Relaxed structures: LaPt4Ge12

One point defect at a time was put into LaPt4Ge12: Ge-on-Pt antisite; Pt interstitial; C interstitial. The perfect cell has 34 atoms. Its lattice was held, and the atoms relaxed.

A neutral Ge-on-Pt antisite in LaPt4Ge12 (Im-3), 34-atom cell, relaxed in r2SCAN:
{"group": "R-3", "cell": {"a": 12.246, "c": 14.998}, "sites": [["Ge", "3b", 0, 0, 0.5], ["Ge", "18f", 0.0181, 0.1863, 0.0807], ["Ge", "18f", 0.022, 0.1968, 0.5853], ["Ge", "18f", 0.0439, 0.5991, 0.349], ["Ge", "18f", 0.0479, 0.5989, 0.8495], ["La", "6c", 0, 0, 0.2448], ["Pt", "3a", 0, 0, 0], ["Pt", "9d", 0, 0.5, 0.5], ["Pt", "9e", 0, 0.5, 0]]}

A neutral Ge-on-Pt antisite in LaPt4Ge12 (Im-3), 34-atom cell, relaxed in PBEsol:
{"group": "R-3", "cell": {"a": 12.188, "c": 14.927}, "sites": [["Ge", "3b", 0, 0, 0.5], ["Ge", "18f", 0.0175, 0.1855, 0.081], ["Ge", "18f", 0.0219, 0.1961, 0.5853], ["Ge", "18f", 0.0439, 0.5996, 0.3496], ["Ge", "18f", 0.0488, 0.5993, 0.8498], ["La", "6c", 0, 0, 0.2452], ["Pt", "3a", 0, 0, 0], ["Pt", "9d", 0, 0.5, 0.5], ["Pt", "9e", 0, 0.5, 0]]}

A neutral Pt interstitial in LaPt4Ge12 (Im-3), 34-atom cell, relaxed in r2SCAN:
35
Lattice="0 8.6593 0 8.6593 0 0 0 0 -8.6593" pbc="T T T"
Ge 3.131 1.269 -8.587
Ge 3.131 7.376 -8.587
Ge 8.593 2.939 -7.511
Ge 8.593 5.705 -7.511
Ge 3.103 4.322 -7.444
Ge 5.671 4.322 -7.433
Pt 6.453 2.119 -6.536
Pt 2.186 2.189 -6.504
Pt 2.186 6.456 -6.504
Pt 6.453 6.525 -6.536
Ge 4.31 1.234 -5.595
Ge 4.31 7.41 -5.595
Ge 1.183 8.652 -5.599
Ge 7.28 8.652 -5.578
Pt 0.532 4.322 -5.461
Ge 7.235 3.042 -4.382
Ge 7.235 5.602 -4.382
La 4.293 4.322 -4.327
Ge 1.375 2.456 -4.217
Ge 1.375 6.188 -4.217
Ge 7.323 8.652 -3.103
Ge 4.388 1.233 -2.99
Ge 4.388 7.411 -2.99
Ge 1.216 8.652 -2.968
Pt 6.549 2.166 -2.174
Pt 6.549 6.478 -2.174
Pt 2.245 2.126 -2.05
Pt 2.245 6.518 -2.05
Ge 0.043 3.085 -1.363
Ge 0.043 5.56 -1.363
Ge 5.66 4.322 -1.265
Ge 3.087 4.322 -1.245
Ge 5.607 1.287 -0.052
Ge 5.607 7.357 -0.052
La 8.615 8.652 -0.051

A neutral Pt interstitial in LaPt4Ge12 (Im-3), 34-atom cell, relaxed in PBEsol:
35
Lattice="0 8.6179 0 8.6179 0 0 0 0 -8.6179" pbc="T T T"
Ge 3.11 1.265 -8.531
Ge 3.11 7.338 -8.531
Ge 8.547 2.911 -7.486
Ge 8.547 5.692 -7.486
Ge 3.079 4.302 -7.393
Ge 5.648 4.302 -7.39
Pt 6.416 2.107 -6.509
Pt 2.162 2.181 -6.464
Pt 2.162 6.422 -6.464
Pt 6.416 6.496 -6.509
Ge 4.282 1.236 -5.571
Ge 4.282 7.367 -5.571
Ge 1.187 8.61 -5.58
Ge 7.244 8.61 -5.558
Pt 0.545 4.302 -5.46
Ge 7.206 3.018 -4.369
Ge 7.206 5.586 -4.369
La 4.254 4.302 -4.311
Ge 1.323 2.433 -4.181
Ge 1.323 6.17 -4.181
Ge 7.298 8.61 -3.085
Ge 4.372 1.237 -2.976
Ge 4.372 7.367 -2.976
Ge 1.235 8.61 -2.93
Pt 6.526 2.158 -2.167
Pt 6.526 6.446 -2.167
Pt 2.247 2.116 -2.032
Pt 2.247 6.487 -2.032
Ge 0.054 3.064 -1.37
Ge 0.054 5.539 -1.37
Ge 5.646 4.302 -1.267
Ge 3.081 4.302 -1.239
Ge 5.588 1.281 -0.059
Ge 5.588 7.322 -0.059
La 8.577 8.61 -0.049

A neutral C interstitial in LaPt4Ge12 (Im-3), 34-atom cell, relaxed in r2SCAN:
35
Lattice="0 8.6593 0 8.6593 0 0 0 0 -8.6593" pbc="T T T"
Ge 3.091 7.421 -8.636
Ge 5.583 7.421 -8.636
La 0.008 8.616 -8.637
Ge 0.008 2.96 -7.566
Ge 3.043 4.348 -7.417
Ge 5.632 4.348 -7.417
Ge 0.008 5.313 -6.796
Pt 2.162 2.17 -6.579
Pt 6.513 2.17 -6.579
Pt 2.211 6.522 -6.494
Pt 6.464 6.522 -6.494
Ge 4.337 1.275 -5.705
Ge 1.314 0.014 -5.592
Ge 7.36 0.014 -5.592
Ge 4.337 7.447 -5.576
C 0.008 4.646 -4.831
Ge 1.305 2.987 -4.438
Ge 7.37 2.987 -4.438
La 4.337 4.191 -4.367
Ge 1.572 5.714 -4.286
Ge 7.102 5.714 -4.286
Ge 1.31 0.039 -3.093
Ge 7.365 0.039 -3.093
Ge 4.337 1.267 -3.073
Ge 4.337 7.435 -2.981
Pt 2.174 2.231 -2.241
Pt 6.5 2.231 -2.241
Pt 2.153 6.542 -2.082
Pt 6.522 6.542 -2.082
Ge 0.008 5.527 -1.502
Ge 0.008 3.073 -1.385
Ge 3.055 4.351 -1.25
Ge 5.62 4.351 -1.25
Ge 3.082 1.349 -0.083
Ge 5.593 1.349 -0.083

A neutral C interstitial in LaPt4Ge12 (Im-3), 34-atom cell, relaxed in PBEsol:
35
Lattice="0 8.6179 0 8.6179 0 0 0 0 -8.6179" pbc="T T T"
Ge 3.072 7.394 -8.582
Ge 5.561 7.394 -8.582
La 0.008 8.565 -8.594
Ge 0.008 2.926 -7.538
Ge 3.026 4.329 -7.373
Ge 5.607 4.329 -7.373
Ge 0.008 5.291 -6.789
Pt 2.153 2.156 -6.557
Pt 6.481 2.156 -6.557
Pt 2.193 6.489 -6.462
Pt 6.44 6.489 -6.462
Ge 4.317 1.268 -5.691
Ge 1.31 0.016 -5.572
Ge 7.323 0.016 -5.572
Ge 4.317 7.393 -5.541
C 0.008 4.582 -4.817
Ge 1.322 2.976 -4.427
Ge 7.311 2.976 -4.427
La 4.317 4.198 -4.344
Ge 1.541 5.709 -4.255
Ge 7.092 5.709 -4.255
Ge 1.307 0.039 -3.068
Ge 7.326 0.039 -3.068
Ge 4.317 1.261 -3.077
Ge 4.317 7.382 -2.948
Pt 2.172 2.226 -2.246
Pt 6.461 2.226 -2.246
Pt 2.136 6.515 -2.055
Pt 6.497 6.515 -2.055
Ge 0.008 3.032 -1.399
Ge 0.008 5.492 -1.427
Ge 3.035 4.333 -1.252
Ge 5.598 4.333 -1.252
Ge 3.062 1.354 -0.096
Ge 5.571 1.354 -0.096
